Relaxed structures: Hf3VC4

In Hf3VC4, every V atom was replaced by Mo or W. Each began in the structure of Hf3VC4, and the atoms and the lattice relaxed within its symmetry.

Hf3VC4 (Pm-3m), relaxed in GAM (VASP):
{"group": "Pm-3m", "cell": {"a": 4.523}, "sites": [["C", "1a", 0, 0, 0], ["C", "3c", 0, 0.5, 0.5], ["Hf", "3d", 0, 0, 0.5], ["V", "1b", 0.5, 0.5, 0.5]]}

Hf3VC4 (Pm-3m), relaxed in LDA (ABINIT):
{"group": "Pm-3m", "cell": {"a": 4.464}, "sites": [["C", "1a", 0, 0, 0], ["C", "3c", 0, 0.5, 0.5], ["Hf", "3d", 0, 0, 0.5], ["V", "1b", 0.5, 0.5, 0.5]]}

Hf3VC4 (Pm-3m), relaxed in LAK (VASP):
{"group": "Pm-3m", "cell": {"a": 4.564}, "sites": [["C", "1a", 0, 0, 0], ["C", "3c", 0, 0.5, 0.5], ["Hf", "3d", 0, 0, 0.5], ["V", "1b", 0.5, 0.5, 0.5]]}

Hf3MoC4 (Pm-3m), relaxed in r2SCAN (VASP):
{"group": "Pm-3m", "cell": {"a": 4.559}, "sites": [["C", "1a", 0, 0, 0], ["C", "3c", 0, 0.5, 0.5], ["Hf", "3d", 0, 0, 0.5], ["Mo", "1b", 0.5, 0.5, 0.5]]}

Hf3MoC4 (Pm-3m), relaxed in LDA (ABINIT):
{"group": "Pm-3m", "cell": {"a": 4.491}, "sites": [["C", "1a", 0, 0, 0], ["C", "3c", 0, 0.5, 0.5], ["Hf", "3d", 0, 0, 0.5], ["Mo", "1b", 0.5, 0.5, 0.5]]}

Hf3WC4 (Pm-3m), relaxed in r2SCAN (VASP):
{"group": "Pm-3m", "cell": {"a": 4.552}, "sites": [["C", "1a", 0, 0, 0], ["C", "3c", 0, 0.5, 0.5], ["Hf", "3d", 0, 0, 0.5], ["W", "1b", 0.5, 0.5, 0.5]]}

Hf3WC4 (Pm-3m), relaxed in GAM (VASP):
{"group": "Pm-3m", "cell": {"a": 4.531}, "sites": [["C", "1a", 0, 0, 0], ["C", "3c", 0, 0.5, 0.5], ["Hf", "3d", 0, 0, 0.5], ["W", "1b", 0.5, 0.5, 0.5]]}

Hf3WC4 (Pm-3m), relaxed in LDA (ABINIT):
{"group": "Pm-3m", "cell": {"a": 4.486}, "sites": [["C", "1a", 0, 0, 0], ["C", "3c", 0, 0.5, 0.5], ["Hf", "3d", 0, 0, 0.5], ["W", "1b", 0.5, 0.5, 0.5]]}

Hf3WC4 (Pm-3m), relaxed in LAK (VASP):
{"group": "Pm-3m", "cell": {"a": 4.575}, "sites": [["C", "1a", 0, 0, 0], ["C", "3c", 0, 0.5, 0.5], ["Hf", "3d", 0, 0, 0.5], ["W", "1b", 0.5, 0.5, 0.5]]}
